Monoclinic Li3FeCO from first principles

The starting structure is that of Li3FeN2 (C2/m), with N replaced by equal parts of C and O in one ordered arrangement.

Structure relaxed by PBEsol in the program VASP. Also run on that structure: local-orbital LDA+U (GPAW; U = 4.0 eV on Fe 3d).

Computing times, on virtual CPUs of a shared server
Method | k-points | One run
PBEsol (VASP) | 8×8×7 | not given
LDA+U (GPAW) | 8×8×7 | 61 min on 8 CPUs
revTPSS (VASP) | 8×8×7 | not given
One run is the wall time to compute the 12-atom cell from scratch, at fixed geometry with those k-points, plus any analysis of its bands, orbitals and charges, which differs between methods.

The density of states is a broadened average over interpolated bands, and can be 20% or more from the value at the Fermi level itself. The orbitals' densities at the program's own Fermi level add up to more than the PBEsol density of states. Two such values in three are over 10% too low, and some by half. The formation energy's elemental references include diamond-cubic C. The spins were started parallel.

data_Li3FeCO
_symmetry_space_group_name_H-M 'C2/m'
_symmetry_Int_Tables_number 12
_cell_length_a 10.421
_cell_length_b 4.767
_cell_length_c 4.852
_cell_angle_alpha 90
_cell_angle_beta 113.78
_cell_angle_gamma 90
loop_
_atom_site_label
_atom_site_fract_x
_atom_site_fract_y
_atom_site_fract_z
Li1 0 0.2672 0.5
Li2 0.2547 0.255 0.2621
C1 0.1057 0 0.8882
O1 0.6254 0 0.3715
Fe1 0 0.246 0

Method | Formation energy (eV/atom) | Spin moment per atom (μB) | Volume per atom (Å³) | Density of states within 0.4 eV of E_F (states/eV per atom)
PBEsol | −0.571 | 0.24 | 9.19 | 0.27
LDA+U | n/a | 0.58 | n/a | 0.22

It has no band gap in PBEsol.

In PBEsol an antiparallel order lies 57 meV per Fe atom lower.